Relaxed structures: PtNi3

In PtNi3, a fraction x of the Pt atoms was replaced by Co. Every composition used one cell of 12 atoms with 3 of these sites, and the atoms and the lattice relaxed.

PtNi3 (R-3m), spin-polarized, relaxed in PBEsol (VASP):
{"group": "R-3m", "cell": {"a": 5.088, "c": 6.233}, "sites": [["Ni", "9e", 0, 0.5, 0], ["Pt", "3a", 0, 0, 0]]}

PtNi3 (R-3m), spin-polarized, relaxed in r2SCAN+rVV10 (our DFT code):
{"group": "R-3m", "cell": {"a": 5.104, "c": 6.256}, "sites": [["Ni", "9e", 0, 0.5, 0], ["Pt", "3a", 0, 0, 0]]}

CoPt2Ni9 (P-3m1), spin-polarized, relaxed in r2SCAN+rVV10 (our DFT code):
{"group": "P-3m1", "cell": {"a": 5.056, "c": 6.19}, "sites": [["Co", "1a", 0, 0, 0], ["Ni", "3e", 0, 0.5, 0], ["Ni", "6i", 0.1642, 0.3284, 0.3279], ["Pt", "2d", "1/3", "2/3", 0.6695]]}

CoPt2Ni9 (P-3m1), spin-polarized, relaxed in HSE06 (our DFT code):
{"group": "P-3m1", "cell": {"a": 5.172, "c": 6.349}, "sites": [["Co", "1a", 0, 0, 0], ["Ni", "3e", 0, 0.5, 0], ["Ni", "6i", 0.1657, 0.3313, 0.3228], ["Pt", "2d", "1/3", "2/3", 0.6624]]}

Co2PtNi9 (P-3m1), spin-polarized, relaxed in r2SCAN (our DFT code):
{"group": "P-3m1", "cell": {"a": 5.008, "c": 6.124}, "sites": [["Co", "2d", "1/3", "2/3", 0.1651], ["Ni", "3f", 0, 0.5, 0.5], ["Ni", "6i", 0.1693, 0.3386, 0.8395], ["Pt", "1b", 0, 0, 0.5]]}

Co2PtNi9 (P-3m1), spin-polarized, relaxed in PBEsol (our DFT code):
{"group": "P-3m1", "cell": {"a": 4.976, "c": 6.08}, "sites": [["Co", "2d", "1/3", "2/3", 0.1654], ["Ni", "3f", 0, 0.5, 0.5], ["Ni", "6i", 0.1698, 0.3395, 0.84], ["Pt", "1b", 0, 0, 0.5]]}

Co2PtNi9 (P-3m1), spin-polarized, relaxed in HSE06 (our DFT code):
{"group": "P-3m1", "cell": {"a": 5.148, "c": 6.212}, "sites": [["Co", "2d", "1/3", "2/3", 0.1693], ["Ni", "3f", 0, 0.5, 0.5], ["Ni", "6i", 0.166, 0.332, 0.8395], ["Pt", "1b", 0, 0, 0.5]]}

CoNi3 (R-3m), spin-polarized, relaxed in PBEsol (VASP):
{"group": "R-3m", "cell": {"a": 4.894, "c": 5.999}, "sites": [["Co", "3a", 0, 0, 0], ["Ni", "9e", 0, 0.5, 0]]}
